Nb4AlTe8 (F-43m)

This crystal was modelled from Nb4AlSe8 (F-43m; itself made from GaNb4Se8 by substitution) by replacing Se by Te.

How was it computed?
GPAW relaxed the cell in PBE, with GPAW's PBE PAW data sets, plane waves to 450 eV, Gaussian smearing of 0.1 eV. That geometry also served for r2SCAN (VASP). A copy was also relaxed with the machine-learned potential PET-OMAD-S.

Computing times, on virtual CPUs of a shared server
Method | k-points | One run
PBE (GPAW) | 6×6×6 | 2.3 min on 2 CPUs
r2SCAN (VASP) | 6×6×6 | not given
PET-OMAD-S | n/a | under 1 s on 1 CPU
One run is the wall time to compute the 13-atom cell from scratch, at fixed geometry with those k-points, plus any analysis of its bands, orbitals and charges, which differs between methods.

The density of states is a broadened average over interpolated bands, and can be 20% or more from the value at the Fermi level itself. The orbitals' densities at the program's own Fermi level add up to more than the PBE density of states. Two such values in three are over 10% too low, and some by half.

Where are the atoms?
The crystal is cubic, F-43m (No. 216), with a = 11.237 Å. Its sites are Al 4d (1/4, 1/4, 3/4); Te 16e (0.1134, 0.1134, 0.8866), 16e (0.1131, 0.1131, 0.3869); Nb 16e (0.1501, 0.1501, 0.1501).

What does the calculation predict?
Method | Formation energy (eV/atom) | Volume per atom (Å³) | Bulk modulus (GPa) | Density of states within 0.4 eV of E_F (states/eV per atom)
PBE | −0.455 | 27.29 | n/a | 0.56
PET-OMAD-S | −0.451 | 26.18 | 60 | n/a
r2SCAN | n/a | n/a | n/a | 0.51

It has no band gap in PBE, and the states at the Fermi level are mainly Nb d.

What is known of its stability?
At 0 K, PET-OMAD-S finds no imaginary vibration at the zone centre.